HfPdCu (P4/nmm)

The starting structure is a calculated one from the Open Quantum Materials Database.

How was it computed?
We optimised the atoms and lattice with plane-wave r2SCAN in our DFT code, keeping the symmetry. For comparison we relaxed it with the hybrid HSE06 (our DFT code).

Computing times, on virtual CPUs of a shared AMD EPYC server
Method | k-points | One run
r2SCAN (our DFT code) | 10×10×4 | 40 s on 1 CPU
r2SCAN (VASP) | 10×10×4 | not given
TPSS (VASP) | 10×10×4 | not given
TM (VASP) | 10×10×4 | not given
HSE06 (our DFT code) | 8×8×3 | 43 s on 4 CPUs
HSE12+SOC (our DFT code) | 8×8×3 | 2.2 min on 12 CPUs
One run is the wall time to compute the 6-atom cell from scratch, at fixed geometry with those k-points, plus any analysis of its bands, orbitals and charges, which differs between methods.

The plasma energy is the unscreened one, from the bands' slopes on the Fermi surface, which was sampled on a fine grid of its own, and not on the k-mesh. It is not the plasmon's energy, which is shifted by transitions between bands. Among metals that have been measured, Drude fits to optical data mostly come within 10% of such values for simple and noble metals. They are up to about 40% lower for transition metals and their compounds, and lower still for strongly correlated ones. The mean over directions is a root mean square. Spin-orbit coupling can matter with Hf: in tests on metals with 5d elements, it lowered the plasma energy by 5% typically and 17% at most. The product ρλ of resistivity and mean free path follows from the Fermi surface alone, which was sampled on a fine grid of its own, and not on the k-mesh. It assumes one mean free path λ for all electrons, and gives neither ρ nor λ by itself. The smaller it is, the less resistivity a thin film's or wire's surfaces add. As a guide to real films it is rough: among metals that have been measured, fits to resistivity against thickness match it for some, and are larger for most, at times tenfold. The mean over directions is a harmonic one, and can be far from the value in any one direction: here the values in the basal plane and along c differ by a factor of up to 1.6. Spin-orbit coupling can matter with Hf: in tests on W and Pt, it raised ρλ by 10 to 25%. HSE06 tends to make a metal's bands too wide and its moments too large, so a GGA is often nearer to measurement.

Where are the atoms?
{"space_group": "P4/nmm (No. 129, origin choice 1)", "abc_angstrom": [3.389, 3.389, 8.347], "angles": [90, 90, 90], "sites": [["Cu", "2c", 0, 0.5, 0.0731], ["Pd", "2c", 0, 0.5, 0.4031], ["Hf", "2c", 0.5, 0, 0.2478]]}

What does the calculation predict?
Formation energy (eV/atom): r2SCAN gives −0.523, HSE06 gives −0.593
Volume per atom (Å³): r2SCAN gives 15.98, HSE06 gives 16.19
Drude plasma energy (mean over directions), in eV: r2SCAN gives 4.28
Resistivity times mean free path, ρλ (mean over directions), in 10⁻¹⁶ Ω m²: r2SCAN gives 16.7

It has no band gap in r2SCAN. It has none in HSE06 or HSE12+SOC either.

What is known of its stability?
At 0 K, PBEsol in our DFT code finds no imaginary vibration in a supercell of 192 atoms.